Relaxed structures: MnFeB2

Films of MnFeB2 with (010) faces were cut to different thicknesses. Each has the bulk's composition, and bare surfaces. Indices refer to the conventional cell of the ordered crystal (Pmc21). The in-plane lattice was held at the bulk's, and all atoms relaxed.

The (010) surface of MnFeB2 (Pmc21), 4.0 Å film, spin-polarized, relaxed in PBEsol (GPAW):
8
Lattice="5.3719 0 0 0 2.9524 0 0 0 15.9722" pbc="T T F"
B 2.413 0 6.549
Fe 0.953 1.476 6.643
B 3.016 1.476 7.081
Mn 4.362 0 7.475
Mn 1.676 0 8.498
B 0.33 1.476 8.891
Fe 3.639 1.476 9.329
B 5.099 0 9.424

The (010) surface of MnFeB2 (Pmc21), 8.1 Å film, spin-polarized, relaxed in PBEsol (GPAW):
16
Lattice="5.3719 0 0 0 2.9524 0 0 0 20.0059" pbc="T T F"
B 2.472 0 6.568
Fe 1.004 1.476 6.569
B 2.949 1.476 7.272
Mn 4.416 0 7.453
Mn 1.707 0 8.519
B 0.173 1.476 8.522
B 5.157 0 9.458
Fe 3.61 1.476 9.471
B 2.472 0 10.548
Fe 0.924 1.476 10.535
Mn 4.393 0 11.487
B 2.859 1.476 11.483
Mn 1.73 0 12.553
B 0.263 1.476 12.734
B 5.158 0 13.438
Fe 3.69 1.476 13.437

The (010) surface of MnFeB2 (Pmc21), 12.1 Å film, spin-polarized, relaxed in PBEsol (GPAW):
24
Lattice="5.3719 0 0 0 2.9524 0 0 0 24.0396" pbc="T T F"
B 2.478 0 6.563
Fe 1.006 1.476 6.573
B 2.955 1.476 7.265
Mn 4.419 0 7.452
Mn 1.711 0 8.512
B 0.176 1.476 8.524
B 5.167 0 9.462
Fe 3.625 1.476 9.464
B 2.491 0 10.534
Fe 0.936 1.476 10.533
Mn 4.404 0 11.502
B 2.864 1.476 11.479
Mn 1.718 0 12.537
B 0.178 1.476 12.561
B 5.177 0 13.505
Fe 3.622 1.476 13.506
B 2.481 0 14.578
Fe 0.939 1.476 14.576
Mn 4.397 0 15.528
B 2.862 1.476 15.515
Mn 1.733 0 16.588
B 0.269 1.476 16.774
B 5.164 0 17.476
Fe 3.692 1.476 17.467
